Trigonal Ti3Mo3IrAl from first principles

This crystal was derived from Ti3Mo3PtAl (R3; itself made from Mo3Pt by substitution) by replacing Pt by Ir.

We optimised the atoms and lattice with plane-wave r2SCAN in our DFT code, keeping the symmetry. For comparison we relaxed it with the hybrid HSE06 (our DFT code).

Computing times, on virtual CPUs of a shared Intel Xeon server
Method | k-points | One run
r2SCAN (our DFT code) | 7×7×7 | 1.7 min on 1 CPU
r2SCAN+D3(BJ) (our DFT code) | 7×7×7 | 87 s on 1 CPU
TM (VASP) | 7×7×7 | not given
HSE06 (our DFT code) | 6×6×6 | 1.8 min on 4 CPUs
One run is the wall time to compute the 8-atom cell from scratch, at fixed geometry with those k-points, plus any analysis of its bands, orbitals and charges, which differs between methods.

The resistivity is only the part that phonons cause in a perfect, ordered crystal, by the Boltzmann equation with harmonic phonons and no thermal expansion. In tests, half of 74 compounds measured 1.1 to 2 times r2SCAN's value, or 1.2 to 2.1 times PBEsol's, in part from their defects. A quarter measured more, carbides often several times as much, and a few about a third less than was computed. Spin-orbit coupling is left out, and can matter with Ir: in tests with Ta, W, Re, Ir and Pt, leaving it out put the resistivity 4 to 36% low. With a mean free path under about 3 nm a real metal's resistivity begins to saturate. That is left out, and may be why PBEsol puts titanium's and vanadium's about 25% high. Vanadium's is 60% high in r2SCAN, which makes its coupling too strong. The mean over directions is the inverse of the mean conductivity, and is near a polycrystal's value. HSE06 tends to make a metal's bands too wide and its moments too large, so a GGA is often nearer to measurement.

Property | Method and value
Formation energy (eV/atom) | r2SCAN gives −0.429, HSE06 gives −0.422
Volume per atom (Å³) | r2SCAN gives 15.42, HSE06 gives 15.23
Resistivity from phonons at 300 K (mean over directions), in μΩ cm | r2SCAN gives 91

It has no band gap in r2SCAN, and the states at the Fermi level are mainly Mo d and Ti d. It has none in HSE06 either.

At 0 K, r2SCAN finds no imaginary vibration in a supercell of 64 atoms.

The crystal is trigonal (R3). Its primitive cell in JSON:
{"lattice_angstrom": [[3.5155, 2.0297, 2.8812], [-3.5155, 2.0297, 2.8812], [0.0, -4.0594, 2.8812]], "species": ["Al", "Ti", "Ti", "Ti", "Mo", "Mo", "Mo", "Ir"], "fractional": [[0.501, 0.501, 0.501], [0.2453, 0.5022, 0.9952], [0.9952, 0.2453, 0.5022], [0.5022, 0.9952, 0.2453], [0.7521, 0.5007, 0.9957], [0.9957, 0.7521, 0.5007], [0.5007, 0.9957, 0.7521], [0.0078, 0.0078, 0.0078]]}